Computed properties of Pb4HgSnSe6 (P-3m1)

This crystal was modelled from Pb4CdSnTe6 (P-3m1; itself made from PbTe by substitution) by replacing Cd by Hg, then replacing Te by Se.

How was it computed?
Structure relaxed by PBE in the program GPAW. Also run on that structure: the hybrid HSEsol (VASP) and LDA+SOC (our DFT code). Relaxed separately: the machine-learned potential SevenNet-l3i5.

Computing times, on virtual CPUs of a shared Intel Xeon (Granite Rapids) server
Method | k-points | One run
PBE (GPAW) | 7×7×1 | not given
LDA+SOC (our DFT code) | 7×7×1 | 4.3 min on 2 CPUs
r2SCAN+rVV10 (our DFT code) | 7×7×1 | 69 s on 1 CPU
HSEsol (VASP) | 4×4×1 | not given
SevenNet-l3i5 | n/a | under 1 s on 1 CPU
One run is the wall time to compute the 12-atom cell from scratch, at fixed geometry with those k-points, plus any analysis of its bands, orbitals and charges, which differs between methods.

A machine-learned potential finds that this structure, once disturbed, distorts and gains at least 17 meV per atom. The HSEsol k-mesh misses a band edge, which was reached by a step of 0.50 eV along the PBE bands.

Where are the atoms?
{"space_group": "P-3m1 (No. 164)", "abc_angstrom": [4.333, 4.333, 21.077], "angles": [90, 90, 120], "sites": [["Hg", "1a", 0, 0, 0], ["Sn", "1b", 0, 0, 0.5], ["Se", "2d", 0.3333, 0.6667, 0.4189], ["Se", "2c", 0, 0, 0.2464], ["Se", "2d", 0.6667, 0.3333, 0.0742], ["Pb", "2d", 0.6667, 0.3333, 0.3318], ["Pb", "2d", 0.3333, 0.6667, 0.1598]]}

Sn has 6 Se at 3.03 Å; Hg has 6 Se at 2.95 Å; Pb has 6 Se at 3.08 to 3.10 Å.

What does the calculation predict?
Property | PBE | HSEsol | LDA+SOC | SevenNet-l3i5
Band gap (eV) | 0.29 | 0.58 | 0.00 | n/a
Formation energy (eV/atom) | −0.453 | n/a | n/a | −0.462
Volume per atom (Å³) | 28.56 | n/a | n/a | 28.73

The PBE gap is so narrow that the bands may be crossed or inverted.

What is known of its stability?
At 0 K, SevenNet-l3i5 finds it unstable against strain.